Relaxed structures: SrCoO2Br

In SrCoO2Br, one Br atom in 6 was replaced by Cl or Te. All runs used one cell of 30 atoms, in which the atoms and the lattice relaxed.

SrCoO2Br (Cmcm), spin-polarized, relaxed in r2SCAN:
{"group": "Cmcm", "cell": {"a": 5.584, "b": 12.96, "c": 5.343}, "sites": [["Br", "4c", 0, 0.2487, 0.25], ["Co", "4c", 0, 0.4854, 0.75], ["O", "8e", 0.2205, 0.5, 0], ["Sr", "4c", 0, 0.1175, 0.75]]}

Cl substituting for Br in SrCoO2Br (Cmcm), 1 in 6, spin-polarized, relaxed in r2SCAN (doubtful: the cells may be in different spin or electronic states, so their differences needn't come from the stated change):
30
Lattice="-5.6038 0 5.3044 2.8019 -6.4356 5.3044 2.8019 6.4356 5.3044" pbc="T T T"
O -1.55 0.02 2.645
Sr 0 -1.499 3.978
Co -2.801 0.088 3.975
O -4.047 -0.018 5.304
O -1.557 0.019 5.31
O 1.55 0.02 5.311
Sr 2.826 -4.899 6.618
Br 0 -3.203 6.633
Co -2.802 -0.12 6.631
Co 2.794 -0.114 6.633
Sr -0.024 1.537 6.643
Br 2.802 3.233 6.628
O 4.047 -0.002 7.948
O -4.046 0.019 7.951
O -1.557 -0.018 7.957
O 1.549 -0.012 7.957
Sr -2.802 4.887 9.228
Br -2.794 -3.197 9.29
Br 2.802 -3.207 9.283
Sr 0 -1.548 9.337
Co -2.803 0.088 9.286
Co 2.802 0.074 9.283
Br -0.007 3.239 9.276
O -1.558 -0.007 10.619
O 1.557 -0.002 10.617
O 4.055 -0.012 10.608
Cl 0 -3.213 11.935
Co 2.81 -0.114 11.932
Sr 0 1.532 11.935
O 1.558 -0.007 13.251

Cl substituting for Br in SrCoO2Br (Cmcm), 1 in 6, spin-polarized, relaxed in PBEsol:
30
Lattice="-5.535 0 5.216 2.7679 -6.4481 5.2164 2.7679 6.4481 5.2164" pbc="T T T"
O -1.509 0.02 2.607
Sr 0 -1.542 3.912
Co -2.767 0.073 3.906
Br 0 3.219 3.912
O -4.012 -0.017 5.211
O -1.523 0.003 5.216
O 1.51 0.02 5.218
Sr 2.803 -4.89 6.511
Br 0.004 -3.217 6.528
Co -2.767 -0.101 6.52
Co 2.756 -0.061 6.521
Sr -0.035 1.558 6.529
Br 2.764 3.231 6.512
O -4.011 0.003 7.824
O -1.523 -0.017 7.829
O 1.513 -0.004 7.831
O 4.011 -0.002 7.821
Br -2.76 -3.219 9.135
Co -2.768 0.073 9.134
Co 2.768 0.083 9.129
Br -0.007 3.229 9.121
Sr -2.77 4.867 9.069
Sr 0.003 -1.582 9.187
O -1.521 0.001 10.439
O 1.525 -0.002 10.436
O 4.023 -0.004 10.426
Cl 0.001 -3.216 11.737
Co 2.78 -0.061 11.736
Sr 0.001 1.557 11.737
O 1.522 0.001 13.034

Te substituting for Br in SrCoO2Br (Cmcm), 1 in 6, spin-polarized, relaxed in r2SCAN:
30
Lattice="-5.6919 0 5.3543 2.8256 -6.3853 5.3328 2.8256 6.3853 5.3328" pbc="T T T"
O -1.633 -0.008 2.661
Sr -0.01 -1.408 4.005
Co -2.849 0.179 4.01
O 1.612 -0.008 5.349
O -1.605 0.21 5.309
O -4.072 0.096 5.364
Br -0.06 -3.194 6.633
Sr 2.666 -4.863 6.662
Co 2.853 -0.213 6.673
Co -2.856 0.376 6.682
Sr 0.139 1.522 6.68
Te -2.856 2.909 6.682
Br 2.865 3.192 6.71
O 1.589 -0.112 7.982
O 4.088 -0.097 8.008
O -1.64 0.096 8
O -4.107 0.21 8.055
Sr -0.083 -1.522 9.243
Br -2.935 -3.209 9.303
Br 2.815 -3.148 9.338
Co 2.815 -0.056 9.338
Co -2.863 0.179 9.355
Br 0.049 3.176 9.394
Sr -2.804 4.863 9.454
O -1.606 -0.089 10.682
O 1.543 -0.097 10.667
O 4.042 -0.112 10.693
Co 2.778 -0.213 12.003
Sr -0.031 1.43 12.015
O 1.545 -0.089 13.348

Te substituting for Br in SrCoO2Br (Cmcm), 1 in 6, spin-polarized, relaxed in PBEsol:
30
Lattice="-5.581 0 5.2555 2.81 -6.3798 5.2764 2.81 6.3798 5.2764" pbc="T T T"
O -1.581 -0.071 2.608
Co -2.799 0.178 3.925
Sr 0.01 -1.451 3.952
Br 0.01 3.155 3.952
O -1.565 0.195 5.232
O 1.6 -0.071 5.296
O -4.013 0.187 5.25
Br -0.037 -3.196 6.543
Sr 2.643 -4.848 6.572
Co 2.844 -0.184 6.615
Co -2.781 0.429 6.58
Sr 0.187 1.531 6.608
Te -2.781 2.927 6.58
Br 2.866 3.184 6.638
O 1.583 -0.08 7.908
O 4.09 -0.129 7.924
O -3.997 0.195 7.928
O -1.548 0.187 7.909
Sr -0.057 -1.526 9.102
Br -2.84 -3.201 9.155
Co 2.82 -0.093 9.228
Co -2.763 0.178 9.235
Br 0.088 3.179 9.281
Sr -2.695 4.854 9.334
O -1.517 -0.094 10.536
O 1.549 -0.129 10.533
O 4.056 -0.08 10.549
Co 2.795 -0.184 11.842
Sr 0.029 1.433 11.856
O 1.575 -0.094 13.176
